Tetragonal Al3P2As from first principles

Al3P2As was modelled from In3P2As (I-4m2; itself made from InP by substitution) by replacing In by Al.

The geometry is from PBE (Quantum ESPRESSO, 50 Ry cutoff) under symmetry constraints. Single-point runs followed with G0W0@PBE (VASP). Values from the machine-learned potential PET-OMat-S follow a separate relaxation.

The G0W0@PBE gap is rough, as its k-mesh is coarse. The formation energy's elemental references include orthorhombic P.

Property | Method and value
Band gap (eV) | PBE gives 1.52, G0W0@PBE gives 2.22
Formation energy (eV/atom) | PBE gives −0.580, PET-OMat-S gives −0.574
Volume per atom (Å³) | PBE gives 21.72, PET-OMat-S gives 21.72
Bulk modulus (GPa) | PET-OMat-S gives 77
Shear modulus (GPa) | PET-OMat-S gives 44

In PBE the gap is indirect; the valence edge is mainly P p and As p. The hybrid PBE0 in the program VASP disagrees on the band gap, giving 2.88 eV.

At 0 K, PBE finds no imaginary vibration at the zone centre.

The crystal is tetragonal (I-4m2). Its primitive cell in JSON:
{"lattice_angstrom": [[3.9479, 0.0, 0.0], [0.0, 3.9479, 0.0], [-1.9739, -1.9739, 8.3609]], "species": ["P", "P", "As", "Al", "Al", "Al"], "fractional": [[0.9188, 0.4188, 0.8376], [0.5812, 0.0812, 0.1624], [0.25, 0.75, 0.5], [0.1625, 0.1625, 0.325], [0.8375, 0.8375, 0.675], [0.5, 0.5, 0.0]]}

Computing times, on virtual CPUs of a shared server
Method | k-points | One run
PBE (Quantum ESPRESSO) | 6×6×6 | 2.1 min on 1 CPU
r2SCAN (VASP) | 6×6×6 | not given
PBE0 (VASP) | 4×4×4 | not given
G0W0@PBE (VASP) | 3×3×3 | not given
PET-OMat-S | n/a | under 1 s on 1 CPU
One run is the wall time to compute the 6-atom cell from scratch, at fixed geometry with those k-points, plus any analysis of its bands, orbitals and charges, which differs between methods.